Relaxed structures: Sr4As2Te

In Sr4As2Te, one As atom in 8 was replaced by Se or Sn. All runs used one cell of 28 atoms, in which the atoms and the lattice relaxed.

Sr4As2Te (I41/amd), relaxed in r2SCAN (our DFT code):
{"group": "I4_1/amd", "origin": 2, "cell": {"a": 9.381, "c": 13.251}, "sites": [["As", "8d", 0, 0, 0.5], ["Sr", "16h", 0, 0.034, 0.2667], ["Te", "4a", 0, 0.25, 0.875]]}

Sr4As2Te (I41/amd), relaxed in PBEsol (our DFT code):
{"group": "I4_1/amd", "origin": 2, "cell": {"a": 9.287, "c": 13.068}, "sites": [["As", "8d", 0, 0, 0.5], ["Sr", "16h", 0, 0.0339, 0.266], ["Te", "4a", 0, 0.25, 0.875]]}

Sr4As2Te (I41/amd), relaxed in r2SCAN+D3(BJ)+SOC (our DFT code):
{"group": "I4_1/amd", "origin": 2, "cell": {"a": 9.336, "c": 13.155}, "sites": [["As", "8d", 0, 0, 0.5], ["Sr", "16h", 0, 0.0339, 0.2662], ["Te", "4a", 0, 0.25, 0.875]]}

Sr4As2Te (I41/amd), relaxed in LDA (SIESTA):
{"group": "I4_1/amd", "origin": 2, "cell": {"a": 9.197, "c": 12.893}, "sites": [["As", "8d", 0, 0, 0.5], ["Sr", "16h", 0, 0.0337, 0.2652], ["Te", "4a", 0, 0.25, 0.875]]}

Se substituting for As in Sr4As2Te (I41/amd), 1 in 8, relaxed in r2SCAN (our DFT code):
{"group": "P2/m", "cell": {"a": 9.317, "b": 9.388, "c": 13.287, "beta": 90.39}, "sites": [["As", "1a", 0, 0, 0], ["As", "1f", 0, 0.5, 0.5], ["As", "1h", 0.5, 0.5, 0.5], ["As", "4o", 0.2531, 0.2495, 0.7522], ["Se", "1d", 0.5, 0, 0], ["Sr", "2m", 0.0325, 0, 0.7656], ["Sr", "2m", 0.467, 0, 0.762], ["Sr", "2n", 0.0342, 0.5, 0.7326], ["Sr", "2n", 0.4707, 0.5, 0.7328], ["Sr", "4o", 0.2444, 0.2203, 0.9821], ["Sr", "4o", 0.2504, 0.2831, 0.5178], ["Te", "2m", 0.2511, 0, 0.3768], ["Te", "2n", 0.2464, 0.5, 0.1222]]}

Se substituting for As in Sr4As2Te (I41/amd), 1 in 8, relaxed in PBEsol (our DFT code):
{"group": "P2/m", "cell": {"a": 9.202, "b": 9.28, "c": 13.146, "beta": 90.44}, "sites": [["As", "1a", 0, 0, 0], ["As", "1f", 0, 0.5, 0.5], ["As", "1h", 0.5, 0.5, 0.5], ["As", "4o", 0.2532, 0.2496, 0.7522], ["Se", "1d", 0.5, 0, 0], ["Sr", "2m", 0.032, 0, 0.7655], ["Sr", "2m", 0.4678, 0, 0.7623], ["Sr", "2n", 0.0337, 0.5, 0.7328], ["Sr", "2n", 0.4715, 0.5, 0.7329], ["Sr", "4o", 0.2448, 0.2207, 0.9823], ["Sr", "4o", 0.2505, 0.2824, 0.5178], ["Te", "2m", 0.2513, 0, 0.3769], ["Te", "2n", 0.2461, 0.5, 0.1221]]}

Se substituting for As in Sr4As2Te (I41/amd), 1 in 8, relaxed in r2SCAN+D3(BJ)+SOC (our DFT code):
{"group": "P2/m", "cell": {"a": 9.26, "b": 9.336, "c": 13.215, "beta": 90.43}, "sites": [["As", "1a", 0, 0, 0], ["As", "1f", 0, 0.5, 0.5], ["As", "1h", 0.5, 0.5, 0.5], ["As", "4o", 0.2532, 0.2496, 0.7523], ["Se", "1d", 0.5, 0, 0], ["Sr", "2m", 0.0321, 0, 0.7654], ["Sr", "2m", 0.4676, 0, 0.7622], ["Sr", "2n", 0.0339, 0.5, 0.7328], ["Sr", "2n", 0.4711, 0.5, 0.7329], ["Sr", "4o", 0.2447, 0.2206, 0.9824], ["Sr", "4o", 0.2504, 0.2827, 0.5178], ["Te", "2m", 0.2513, 0, 0.3771], ["Te", "2n", 0.2465, 0.5, 0.1224]]}

Se substituting for As in Sr4As2Te (I41/amd), 1 in 8, relaxed in LDA (SIESTA):
{"group": "P2/m", "cell": {"a": 9.082, "b": 9.165, "c": 13.036, "beta": 90.48}, "sites": [["As", "1a", 0, 0, 0], ["As", "1f", 0, 0.5, 0.5], ["As", "1h", 0.5, 0.5, 0.5], ["As", "4o", 0.2536, 0.2496, 0.7523], ["Se", "1d", 0.5, 0, 0], ["Sr", "2m", 0.0312, 0, 0.7658], ["Sr", "2m", 0.4694, 0, 0.7631], ["Sr", "2n", 0.0329, 0.5, 0.7326], ["Sr", "2n", 0.473, 0.5, 0.7327], ["Sr", "4o", 0.2451, 0.2215, 0.9821], ["Sr", "4o", 0.2505, 0.2812, 0.5181], ["Te", "2m", 0.2511, 0, 0.3769], ["Te", "2n", 0.2456, 0.5, 0.122]]}

Sn substituting for As in Sr4As2Te (I41/amd), 1 in 8, relaxed in r2SCAN (our DFT code):
{"group": "P2/m", "cell": {"a": 9.128, "b": 9.397, "c": 13.788, "beta": 91.19}, "sites": [["As", "1b", 0, 0.5, 0], ["As", "1c", 0, 0, 0.5], ["As", "1e", 0.5, 0.5, 0], ["As", "4o", 0.2408, 0.2519, 0.7546], ["Sn", "1g", 0.5, 0, 0.5], ["Sr", "2m", 0.02, 0, 0.7286], ["Sr", "2m", 0.4613, 0, 0.7404], ["Sr", "2n", 0.0209, 0.5, 0.7757], ["Sr", "2n", 0.4672, 0.5, 0.7733], ["Sr", "4o", 0.2426, 0.2364, 0.5302], ["Sr", "4o", 0.2481, 0.2806, 0.9791], ["Te", "2m", 0.2485, 0, 0.1181], ["Te", "2n", 0.2549, 0.5, 0.3766]]}

Sn substituting for As in Sr4As2Te (I41/amd), 1 in 8, relaxed in PBEsol (our DFT code):
{"group": "P2/m", "cell": {"a": 8.942, "b": 9.25, "c": 13.765, "beta": 91.38}, "sites": [["As", "1b", 0, 0.5, 0], ["As", "1c", 0, 0, 0.5], ["As", "1e", 0.5, 0.5, 0], ["As", "4o", 0.2401, 0.252, 0.7545], ["Sn", "1g", 0.5, 0, 0.5], ["Sr", "2m", 0.0166, 0, 0.7266], ["Sr", "2m", 0.4633, 0, 0.7388], ["Sr", "2n", 0.0171, 0.5, 0.777], ["Sr", "2n", 0.4692, 0.5, 0.775], ["Sr", "4o", 0.2427, 0.2396, 0.532], ["Sr", "4o", 0.2479, 0.2779, 0.9775], ["Te", "2m", 0.2473, 0, 0.118], ["Te", "2n", 0.2573, 0.5, 0.3772]]}

Sn substituting for As in Sr4As2Te (I41/amd), 1 in 8, relaxed in r2SCAN+D3(BJ)+SOC (our DFT code):
{"group": "P2/m", "cell": {"a": 9.046, "b": 9.317, "c": 13.778, "beta": 91.25}, "sites": [["As", "1b", 0, 0.5, 0], ["As", "1c", 0, 0, 0.5], ["As", "1e", 0.5, 0.5, 0], ["As", "4o", 0.2406, 0.2518, 0.7545], ["Sn", "1g", 0.5, 0, 0.5], ["Sr", "2m", 0.0182, 0, 0.7275], ["Sr", "2m", 0.4626, 0, 0.7395], ["Sr", "2n", 0.0192, 0.5, 0.7764], ["Sr", "2n", 0.4684, 0.5, 0.7741], ["Sr", "4o", 0.2424, 0.2377, 0.5308], ["Sr", "4o", 0.2481, 0.2791, 0.9783], ["Te", "2m", 0.248, 0, 0.1182], ["Te", "2n", 0.2557, 0.5, 0.3766]]}

Sn substituting for As in Sr4As2Te (I41/amd), 1 in 8, relaxed in LDA (SIESTA):
{"group": "P2/m", "cell": {"a": 8.757, "b": 9.094, "c": 13.765, "beta": 91.51}, "sites": [["As", "1b", 0, 0.5, 0], ["As", "1c", 0, 0, 0.5], ["As", "1e", 0.5, 0.5, 0], ["As", "4o", 0.24, 0.252, 0.7543], ["Sn", "1g", 0.5, 0, 0.5], ["Sr", "2m", 0.0131, 0, 0.7243], ["Sr", "2m", 0.4667, 0, 0.736], ["Sr", "2n", 0.0133, 0.5, 0.7785], ["Sr", "2n", 0.4724, 0.5, 0.7769], ["Sr", "4o", 0.244, 0.2424, 0.5336], ["Sr", "4o", 0.2477, 0.2744, 0.9755], ["Te", "2m", 0.2463, 0, 0.1183], ["Te", "2n", 0.2589, 0.5, 0.3775]]}
